Relaxed structures: AlP

The outermost plane of P on both faces of a (110) film of AlP was replaced by N or Sb. The film has 12 atoms in its cell. They relaxed, at the in-plane lattice that an earlier step gave it.

A (110) film of AlP, about 12 Å thick, relaxed in PBEsol:
12
Lattice="5.4721 0 0 0 3.8693 0 0 0 22.6706" pbc="T T F"
P 1.315 0 6.311
Al 2.416 1.935 6.971
Al 0.105 0 8.337
P 4.209 1.935 8.461
P 1.443 0 10.327
Al 2.825 1.935 10.407
Al 0.089 0 12.263
P 4.179 1.935 12.344
P 1.473 0 14.209
Al 2.841 1.935 14.333
Al 5.152 0 15.7
P 4.051 1.935 16.36

A (110) film of AlP, about 12 Å thick, with N for the outermost P, relaxed in PBEsol:
12
Lattice="5.4721 0 0 0 3.8693 0 0 0 23.0522" pbc="T T F"
N 1.569 0 7.315
Al 2.121 1.935 7.362
Al 0.132 0 8.51
P 4.193 1.935 8.508
Al 2.858 1.935 10.544
P 1.439 0 10.552
Al 0.122 0 12.508
P 4.175 1.935 12.5
P 1.457 0 14.544
Al 2.868 1.935 14.543
Al 4.857 0 15.69
N 4.305 1.935 15.737

A (110) film of AlP, about 12 Å thick, with Sb for the outermost P, relaxed in PBEsol:
12
Lattice="5.4721 0 0 0 3.8693 0 0 0 23.0522" pbc="T T F"
Sb 1.203 0 6.072
Al 2.543 1.935 7.101
Al 0.109 0 8.519
P 4.214 1.935 8.713
P 1.439 0 10.503
Al 2.804 1.935 10.623
Al 0.068 0 12.429
P 4.175 1.935 12.549
P 1.478 0 14.339
Al 2.845 1.935 14.534
Al 5.279 0 15.951
Sb 3.939 1.935 16.98
